Crystal record: Ca2WSeO8 (P2/c)

Ca2WSeO8 was built from CaWO4 (I41/a) by making a 2 + 2 superlattice of W and Mo (001) planes, then replacing Mo by Se.

Method
Structure relaxed by r2SCAN in the program VASP. Also run on that structure: the hybrid HSE06 (VASP). Relaxed separately: PBEsol (Quantum ESPRESSO).

Computing times, on virtual CPUs of a shared Intel Xeon server
Method | k-points | One run
r2SCAN (VASP) | 4×4×2 | not given
PBEsol (Quantum ESPRESSO) | 4×4×2 | 2.7 min on 16 CPUs
HLE17 (VASP) | 4×4×2 | not given
HSE12s (VASP) | 3×3×1 | not given
HSE06 (VASP) | 3×3×1 | not given
One run is the wall time to compute the 24-atom cell from scratch, at fixed geometry with those k-points, plus any analysis of its bands, orbitals and charges, which differs between methods.

Spin-orbit coupling is left out of the properties listed below, though the crystal holds W.

Structure
The crystal is monoclinic, P2/c (No. 13), with a = 5.157 Å, b = 11.483 Å, c = 5.189 Å, β = 90.0°. Its sites are O 4g (0.144, 0.7046, 0.476), 4g (0.644, 0.2094, 0.008), 4g (0.233, 0.5471, 0.113), 4g (0.251, 0.0414, 0.898); Ca 2f (1/2, 0.3762, 1/4), 2e (0, 0.1254, 1/4); Se 2e (0, 0.6250, 1/4); W 2f (1/2, 0.1277, 3/4).

Properties
Property | Method and value
Band gap (eV) | r2SCAN gives 4.39, HSE06 gives 5.63, PBEsol gives 3.70
Formation energy (eV/atom) | r2SCAN gives −2.355, PBEsol gives −2.218
Volume per atom (Å³) | r2SCAN gives 12.80, PBEsol gives 12.49
Harmonic-mean electron mass (m_e) | r2SCAN gives 1.072, PBEsol gives 1.077

In r2SCAN the gap is direct in this ordered cell; the valence edge is mainly O p; the conduction edge is mainly O p and Se s. mBJ in the program VASP has no result, as it failed a test of convergence.

Stability
At 0 K, the machine-learned potential PET-OMat-S finds no imaginary vibration at the zone centre.